Relaxed structures: InAl2N3

In InAl2N3, one Al atom in 12 (site 3 of 4) was replaced by Ga, Ge or Cd. All runs used one cell of 36 atoms, in which the atoms and the lattice relaxed.

InAl2N3 (P3m1), relaxed in PBE (Quantum ESPRESSO):
{"group": "P3m1", "cell": {"a": 3.268, "c": 16.016}, "sites": [["Al", "1a", 0, 0, 0.1469], ["Al", "1a", 0, 0, 0.8385], ["Al", "1b", "1/3", "2/3", 0.6847], ["Al", "1b", "1/3", "2/3", 0.9927], ["In", "1a", 0, 0, 0.5112], ["In", "1b", "1/3", "2/3", 0.3197], ["N", "1a", 0, 0, 0.028], ["N", "1a", 0, 0, 0.3761], ["N", "1a", 0, 0, 0.7199], ["N", "1b", "1/3", "2/3", 0.1814], ["N", "1b", "1/3", "2/3", 0.5669], ["N", "1b", "1/3", "2/3", 0.874]]}

Ga substituting for Al (site 3 of 4) in InAl2N3 (P3m1), 1 in 12, relaxed in PBE (Quantum ESPRESSO):
{"group": "P31m", "cell": {"a": 5.67, "c": 16.044}, "sites": [["Al", "1a", 0, 0, 0.1616], ["Al", "2b", "1/3", "2/3", 0.1622], ["Al", "2b", "1/3", "2/3", 0.8531], ["Al", "3c", 0, 0.6654, 0.0082], ["Al", "3c", 0, 0.6671, 0.3155], ["Ga", "1a", 0, 0, 0.8526], ["In", "1a", 0, 0, 0.4893], ["In", "2b", "1/3", "2/3", 0.4881], ["In", "3c", 0, 0.6651, 0.6794], ["N", "1a", 0, 0, 0.2801], ["N", "1a", 0, 0, 0.6244], ["N", "1a", 0, 0, 0.9752], ["N", "2b", "1/3", "2/3", 0.2805], ["N", "2b", "1/3", "2/3", 0.6227], ["N", "2b", "1/3", "2/3", 0.9721], ["N", "3c", 0, 0.657, 0.8171], ["N", "3c", 0, 0.6659, 0.1266], ["N", "3c", 0, 0.6676, 0.433]]}

Ge substituting for Al (site 3 of 4) in InAl2N3 (P3m1), 1 in 12, relaxed in PBE (Quantum ESPRESSO):
{"group": "P31m", "cell": {"a": 5.658, "c": 16.228}, "sites": [["Al", "1a", 0, 0, 0.1629], ["Al", "2b", "1/3", "2/3", 0.1627], ["Al", "2b", "1/3", "2/3", 0.8558], ["Al", "3c", 0, 0.6622, 0.0096], ["Al", "3c", 0, 0.6666, 0.3155], ["Ge", "1a", 0, 0, 0.8549], ["In", "1a", 0, 0, 0.4873], ["In", "2b", "1/3", "2/3", 0.4875], ["In", "3c", 0, 0.6671, 0.6772], ["N", "1a", 0, 0, 0.2791], ["N", "1a", 0, 0, 0.6212], ["N", "1a", 0, 0, 0.9732], ["N", "2b", "1/3", "2/3", 0.279], ["N", "2b", "1/3", "2/3", 0.6215], ["N", "2b", "1/3", "2/3", 0.9732], ["N", "3c", 0, 0.6665, 0.4309], ["N", "3c", 0, 0.6672, 0.1259], ["N", "3c", 0, 0.6691, 0.8216]]}

Cd substituting for Al (site 3 of 4) in InAl2N3 (P3m1), 1 in 12, relaxed in PBE (Quantum ESPRESSO):
{"group": "P31m", "cell": {"a": 5.706, "c": 16.036}, "sites": [["Al", "1a", 0, 0, 0.1577], ["Al", "2b", "1/3", "2/3", 0.1627], ["Al", "2b", "1/3", "2/3", 0.8526], ["Al", "3c", 0, 0.6643, 0.01], ["Al", "3c", 0, 0.6694, 0.3128], ["Cd", "1a", 0, 0, 0.8494], ["In", "1a", 0, 0, 0.4917], ["In", "2b", "1/3", "2/3", 0.4859], ["In", "3c", 0, 0.6595, 0.6805], ["N", "1a", 0, 0, 0.2786], ["N", "1a", 0, 0, 0.6262], ["N", "1a", 0, 0, 0.9906], ["N", "2b", "1/3", "2/3", 0.2821], ["N", "2b", "1/3", "2/3", 0.6189], ["N", "2b", "1/3", "2/3", 0.9737], ["N", "3c", 0, 0.6169, 0.8126], ["N", "3c", 0, 0.6608, 0.1299], ["N", "3c", 0, 0.6711, 0.4321]]}
